Relaxed structures: MgHgTe2

In MgHgTe2, one Mg atom in 9 was replaced by Li or Ag. All runs used one cell of 36 atoms, in which the atoms and the lattice relaxed.

Li substituting for Mg in MgHgTe2 (P3m1), 1 in 9, relaxed in r2SCAN (VASP):
{"group": "R3m", "cell": {"a": 13.764, "c": 22.621}, "sites": [["Hg", "9b", 0.2165, 0.1082, 0.8303], ["Hg", "9b", 0.2214, 0.4428, 0.1641], ["Hg", "9b", 0.222, 0.444, 0.8268], ["Li", "3a", 0, 0, 0.0031], ["Mg", "3a", 0, 0, 0.3332], ["Mg", "3a", 0, 0, 0.667], ["Mg", "18c", 0.0027, 0.3344, 0.6678], ["Te", "3a", 0, 0, 0.2085], ["Te", "3a", 0, 0, 0.5421], ["Te", "3a", 0, 0, 0.8794], ["Te", "9b", 0.2194, 0.1097, 0.0369], ["Te", "9b", 0.222, 0.444, 0.3715], ["Te", "9b", 0.2222, 0.4444, 0.0385], ["Te", "18c", 0.0004, 0.3326, 0.8758]]}

Li substituting for Mg in MgHgTe2 (P3m1), 1 in 9, relaxed in PBEsol (VASP):
{"group": "R3m", "cell": {"a": 13.684, "c": 22.421}, "sites": [["Hg", "9b", 0.2167, 0.1083, 0.8311], ["Hg", "9b", 0.2215, 0.4431, 0.1644], ["Hg", "9b", 0.222, 0.4439, 0.8271], ["Li", "3a", 0, 0, 0.0028], ["Mg", "3a", 0, 0, 0.3329], ["Mg", "3a", 0, 0, 0.6671], ["Mg", "18c", 0.003, 0.3345, 0.6678], ["Te", "3a", 0, 0, 0.2075], ["Te", "3a", 0, 0, 0.5414], ["Te", "3a", 0, 0, 0.8798], ["Te", "9b", 0.2174, 0.1087, 0.0369], ["Te", "9b", 0.222, 0.444, 0.3721], ["Te", "9b", 0.2222, 0.4443, 0.0388], ["Te", "18c", 0.0005, 0.3328, 0.875]]}

Ag substituting for Mg in MgHgTe2 (P3m1), 1 in 9, relaxed in r2SCAN (VASP):
{"group": "R3m", "cell": {"a": 13.804, "c": 22.57}, "sites": [["Ag", "3a", 0, 0, 0.9993], ["Hg", "9b", 0.2189, 0.1094, 0.8302], ["Hg", "9b", 0.2217, 0.4434, 0.1649], ["Hg", "9b", 0.2221, 0.4441, 0.8285], ["Mg", "3a", 0, 0, 0.3334], ["Mg", "3a", 0, 0, 0.667], ["Mg", "18c", 0.0018, 0.3347, 0.6675], ["Te", "3a", 0, 0, 0.2084], ["Te", "3a", 0, 0, 0.5421], ["Te", "3a", 0, 0, 0.8766], ["Te", "9b", 0.2211, 0.1105, 0.0379], ["Te", "9b", 0.2219, 0.4439, 0.371], ["Te", "9b", 0.222, 0.111, 0.372], ["Te", "18c", 0.0002, 0.3326, 0.8757]]}

Ag substituting for Mg in MgHgTe2 (P3m1), 1 in 9, relaxed in PBEsol (VASP):
{"group": "R3m", "cell": {"a": 13.705, "c": 22.423}, "sites": [["Ag", "3a", 0, 0, 0.999], ["Hg", "9b", 0.2183, 0.1091, 0.8304], ["Hg", "9b", 0.2217, 0.4433, 0.1651], ["Hg", "9b", 0.222, 0.444, 0.8287], ["Mg", "3a", 0, 0, 0.3332], ["Mg", "3a", 0, 0, 0.6667], ["Mg", "18c", 0.0024, 0.3351, 0.6673], ["Te", "3a", 0, 0, 0.2078], ["Te", "3a", 0, 0, 0.5415], ["Te", "3a", 0, 0, 0.8774], ["Te", "9b", 0.2183, 0.1092, 0.0381], ["Te", "9b", 0.2219, 0.4438, 0.3715], ["Te", "9b", 0.2222, 0.1111, 0.3726], ["Te", "18c", 0.0003, 0.3324, 0.8751]]}
